Cs2ClBr (C2/m)

The starting structure is that of CsCl (Fm-3m), with 1/2 of the Cl replaced by Br in one ordered arrangement.

The geometry is from PBE (Quantum ESPRESSO, 40 Ry cutoff) under symmetry constraints. Single-point runs followed with the hybrid HSE06@PBE (GPAW). Values from the machine-learned potential PET-OMAD-S follow a separate relaxation.

Computing times, on virtual CPUs of a shared server
Method | k-points | One run
PBE (Quantum ESPRESSO) | 6×6×3 | 2.9 min on 4 CPUs
HSE06@PBE (GPAW) | 3×3×2 | not given
PET-OMAD-S | n/a | under 1 s on 1 CPU
One run is the wall time to compute the 8-atom cell from scratch, at fixed geometry with those k-points, plus any analysis of its bands, orbitals and charges, which differs between methods.

The formation energy's elemental references include the Br2 molecule.

The crystal is monoclinic (C2/m). Its primitive cell in extended XYZ format, in Å:
8
Lattice="8.4695 -2.5533 -0.0053 8.4695 2.5533 -0.0053 -1.5453 0 8.7274" pbc="T T T"
Cl 9.197 0 7.64
Cl 6.197 0 1.077
Br 1.586 0 3.266
Br 13.808 0 5.451
Cs 0 0 0
Cs 7.697 0 4.358
Cs 2.986 0 6.651
Cs 12.408 0 2.066

Band gap (eV): PBE gives 4.44, HSE06@PBE gives 5.55
Formation energy (eV/atom): PBE gives −1.953, PET-OMAD-S gives −1.947
Volume per atom (Å³): PBE gives 47.18, PET-OMAD-S gives 43.58
Bulk modulus (GPa): PET-OMAD-S gives 13
Harmonic-mean electron mass (m_e): PBE gives 0.405
Shear modulus (GPa): PET-OMAD-S gives 6
Highest TO phonon at Γ (cm⁻¹): PET-OMAD-S gives 115

In PBE the gap is direct; the valence edge is mainly Br p.

At 0 K, PBE in the program GPAW finds no imaginary vibration at the zone centre.